Relaxed structures: RuNiGe2

Films of RuNiGe2 with (100) faces were cut to different thicknesses. Each has the bulk's composition, and bare surfaces. The in-plane lattice was held at the bulk's, and all atoms relaxed.

The (100) surface of RuNiGe2 (P21), 4.7 Å film, relaxed in PBEsol (GPAW):
8
Lattice="4.7595 0 0 0 4.7398 0 0 0 16.311" pbc="T T F"
Ge 3.288 0.542 6.563
Ru 3.971 2.918 6.703
Ge 1.551 2.759 7.291
Ni 0.709 0.385 7.551
Ni 3.089 4.368 8.76
Ge 3.931 1.994 9.02
Ru 1.591 1.835 9.608
Ge 0.908 4.212 9.748

The (100) surface of RuNiGe2 (P21), 9.4 Å film, relaxed in PBEsol (GPAW):
16
Lattice="4.7595 0 0 0 4.7398 0 0 0 21.0101" pbc="T T F"
Ge 3.313 0.535 6.514
Ru 4.028 2.924 6.673
Ge 1.603 2.793 7.294
Ni 0.722 0.484 7.546
Ni 3.001 4.321 8.768
Ge 3.964 1.96 8.898
Ge 0.74 4.268 9.707
Ru 1.666 1.799 9.796
Ru 4.046 2.961 11.214
Ge 3.12 0.492 11.304
Ge 1.584 2.801 12.112
Ni 0.621 0.439 12.242
Ni 3.102 4.277 13.464
Ge 3.982 1.968 13.716
Ru 1.649 1.836 14.337
Ge 0.934 4.226 14.496

The (100) surface of RuNiGe2 (P21), 14.1 Å film, relaxed in PBEsol (GPAW):
24
Lattice="4.7595 0 0 0 4.7398 0 0 0 25.7093" pbc="T T F"
Ge 3.322 0.534 6.51
Ru 4.034 2.923 6.664
Ge 1.609 2.793 7.299
Ni 0.728 0.486 7.542
Ni 3.014 4.318 8.761
Ge 3.976 1.962 8.895
Ge 0.756 4.266 9.698
Ru 1.682 1.797 9.8
Ru 4.07 2.969 11.207
Ge 3.119 0.467 11.287
Ge 1.608 2.799 12.123
Ni 0.64 0.513 12.206
Ni 3.02 4.255 13.503
Ge 3.987 1.968 13.586
Ge 0.739 4.3 14.422
Ru 1.69 1.798 14.502
Ru 4.062 2.97 15.909
Ge 3.136 0.501 16.012
Ge 1.596 2.805 16.815
Ni 0.634 0.449 16.948
Ni 3.108 4.281 18.167
Ge 3.989 1.974 18.411
Ru 1.655 1.844 19.045
Ge 0.942 4.233 19.199
